Relaxed structures: V2NiSi2

In V2NiSi2, one Ni atom in 6 was replaced by Fe or Cu. All runs used one cell of 30 atoms, in which the atoms and the lattice relaxed.

V2NiSi2 (C2/m), relaxed in HSE06 (doubtful: it relaxed to a cell whose proportions differ from the given one's by over 8%):
{"group": "C2/m", "cell": {"a": 9.584, "b": 3.392, "c": 8.836, "beta": 120.26}, "sites": [["Ni", "4i", 0.2027, 0.5, 0.8526], ["Si", "4i", 0.0317, 0.5, 0.3884], ["Si", "4i", 0.1372, 0.5, 0.0605], ["V", "4i", 0.0366, 0, 0.1887], ["V", "4i", 0.2016, 0, 0.6067]]}

Fe substituting for Ni in V2NiSi2 (C2/m), 1 in 6, relaxed in r2SCAN:
30
Lattice="-4.6345 -5.3253 0.01 -4.6345 5.3253 0.01 4.0696 0 -7.6284" pbc="T T T"
Si 0.44 -3.545 -7.072
Si 0.501 0 -7.082
Si 0.44 3.545 -7.072
Fe -3.062 0 -6.613
Ni 1.521 -1.783 -6.462
Ni 1.521 1.783 -6.462
V -1.147 -1.738 -6.268
V -1.147 1.738 -6.268
V -5.778 0 -6.244
Si -1.818 -3.537 -4.683
Si -1.866 0 -4.688
Si -1.818 3.537 -4.683
V -3.927 -1.731 -4.571
V 0.664 0 -4.563
V -3.927 1.731 -4.571
V -5.866 0 -3.068
V -1.256 -1.794 -3.029
V -1.256 1.794 -3.029
Si -3.359 -3.557 -2.927
Si -3.365 0 -2.914
Si -3.359 3.557 -2.927
V -4.062 -1.794 -1.359
V -4.062 1.794 -1.359
V 0.546 0 -1.334
Ni -6.743 -1.735 -1.081
Ni -2.094 0 -1.138
Ni -6.743 1.735 -1.081
Si -5.588 0 -0.564
Si -5.692 -3.538 -0.507
Si -5.692 3.538 -0.507

Fe substituting for Ni in V2NiSi2 (C2/m), 1 in 6, relaxed in PBEsol:
30
Lattice="-4.5797 -5.368 -0.0076 -4.5797 5.368 -0.0076 3.9927 0 -7.5788" pbc="T T T"
Si 0.408 -3.578 -7.029
Si 0.499 0 -7.04
Si 0.408 3.578 -7.029
Fe -3.048 0 -6.585
Ni 1.46 -1.808 -6.395
Ni 1.46 1.808 -6.395
V -1.182 -1.743 -6.258
V -5.756 0 -6.251
V -1.182 1.743 -6.258
Si -1.788 -3.565 -4.671
Si -1.84 0 -4.665
Si -1.788 3.565 -4.671
V -3.875 -1.732 -4.56
V -3.875 1.732 -4.56
V 0.662 0 -4.536
V -5.843 0 -3.083
V -1.272 -1.816 -3.027
V -1.272 1.816 -3.027
Si -3.351 -3.584 -2.932
Si -3.371 0 -2.905
Si -3.351 3.584 -2.932
V -3.993 -1.819 -1.347
V 0.55 0 -1.317
V -3.993 1.819 -1.347
Ni -2.052 0 -1.177
Ni -6.656 -1.741 -1.123
Ni -6.656 1.741 -1.123
Si -5.509 0 -0.599
Si -5.647 -3.563 -0.534
Si -5.647 3.563 -0.534

Fe substituting for Ni in V2NiSi2 (C2/m), 1 in 6, relaxed in HSE06:
30
Lattice="-4.6872 -5.1971 0.0355 -4.6872 5.1971 0.0355 4.1579 0 -7.6433" pbc="T T T"
Si 0.5 -3.45 -7.086
Si 0.508 0 -7.108
Si 0.5 3.45 -7.086
Fe -3.048 0 -6.59
Ni 1.604 -1.715 -6.47
Ni 1.604 1.715 -6.47
V -1.082 -1.697 -6.226
V -5.744 0 -6.18
V -1.082 1.697 -6.226
Si -1.815 -3.448 -4.659
Si -1.892 0 -4.677
Si -1.815 3.448 -4.659
V -3.971 -1.706 -4.56
V 0.635 0 -4.573
V -3.971 1.706 -4.56
V -1.215 -1.731 -3
V -5.865 0 -3.024
V -1.215 1.731 -3
Si -3.37 -3.472 -2.908
Si -3.367 0 -2.903
Si -3.37 3.472 -2.908
V -4.164 -1.745 -1.381
V 0.524 0 -1.363
V -4.164 1.745 -1.381
Ni -2.15 0 -1.097
Ni -6.836 -1.707 -1.042
Ni -6.836 1.707 -1.042
Si -5.679 0 -0.517
Si -5.735 -3.458 -0.443
Si -5.735 3.458 -0.443

Cu substituting for Ni in V2NiSi2 (C2/m), 1 in 6, relaxed in r2SCAN:
30
Lattice="-4.6333 -5.3264 0.0021 -4.6333 5.3264 0.0021 4.0556 0 -7.6505" pbc="T T T"
Si 0.428 -3.528 -7.133
Si 0.48 0 -7.13
Si 0.428 3.528 -7.133
Ni 1.518 -1.785 -6.493
Ni 1.518 1.785 -6.493
Cu -3.128 0 -6.448
V -1.137 -1.751 -6.283
V -5.78 0 -6.298
V -1.137 1.751 -6.283
Si -1.836 -3.55 -4.707
Si -1.836 3.55 -4.707
V -3.967 -1.79 -4.582
Si -1.792 0 -4.649
V 0.695 0 -4.595
V -3.967 1.79 -4.582
V -1.232 -1.803 -3.056
V -5.887 0 -3.066
V -1.232 1.803 -3.056
Si -3.384 0 -2.953
Si -3.359 -3.557 -2.945
Si -3.359 3.557 -2.945
V -4.074 -1.784 -1.37
V 0.546 0 -1.365
V -4.074 1.784 -1.37
Ni -2.096 0 -1.175
Ni -6.736 -1.76 -1.134
Ni -6.736 1.76 -1.134
Si -5.693 -3.547 -0.531
Si -5.64 0 -0.547
Si -5.693 3.547 -0.531

Cu substituting for Ni in V2NiSi2 (C2/m), 1 in 6, relaxed in PBEsol:
30
Lattice="-4.5884 -5.3588 -0.0166 -4.5884 5.3588 -0.0166 3.9855 0 -7.5967" pbc="T T T"
Si 0.401 -3.552 -7.085
Si 0.458 0 -7.085
Si 0.401 3.552 -7.085
Ni 1.465 -1.796 -6.434
Cu -3.136 0 -6.409
Ni 1.465 1.796 -6.434
V -1.168 -1.758 -6.27
V -5.77 0 -6.304
V -1.168 1.758 -6.27
Si -1.814 -3.571 -4.694
Si -1.814 3.571 -4.694
V -3.925 -1.799 -4.567
Si -1.778 0 -4.631
V 0.685 0 -4.562
V -3.925 1.799 -4.567
V -1.251 -1.816 -3.054
V -5.866 0 -3.083
V -1.251 1.816 -3.054
Si -3.357 -3.58 -2.946
Si -3.389 0 -2.949
Si -3.357 3.58 -2.946
V -4.021 -1.799 -1.366
V -4.021 1.799 -1.366
V 0.552 0 -1.344
Ni -6.664 -1.77 -1.175
Ni -2.068 0 -1.201
Ni -6.664 1.77 -1.175
Si -5.649 -3.568 -0.56
Si -5.592 0 -0.578
Si -5.649 3.568 -0.56

Cu substituting for Ni in V2NiSi2 (C2/m), 1 in 6, relaxed in HSE06:
30
Lattice="-4.7315 -5.1657 0.0451 -4.7315 5.1657 0.0451 4.2125 0 -7.6838" pbc="T T T"
Si 0.484 -3.417 -7.176
Si 0.555 0 -7.16
Si 0.484 3.417 -7.176
Ni 1.648 -1.739 -6.522
Ni 1.648 1.739 -6.522
Cu -3.088 0 -6.434
V -1.022 -1.703 -6.218
V -5.765 0 -6.198
V -1.022 1.703 -6.218
Si -1.853 -3.446 -4.675
Si -1.853 3.446 -4.675
V -4.072 -1.74 -4.567
Si -1.787 0 -4.613
V 0.704 0 -4.623
V -4.072 1.74 -4.567
V -1.165 -1.751 -3.018
V -5.92 0 -2.985
V -1.165 1.751 -3.018
Si -3.38 -3.451 -2.919
Si -3.412 0 -2.937
Si -3.38 3.451 -2.919
V -4.231 -1.73 -1.383
V 0.479 0 -1.428
V -4.231 1.73 -1.383
Ni -2.175 0 -1.14
Ni -6.909 -1.696 -1.043
Ni -6.909 1.696 -1.043
Si -5.731 0 -0.457
Si -5.809 -3.439 -0.443
Si -5.809 3.439 -0.443
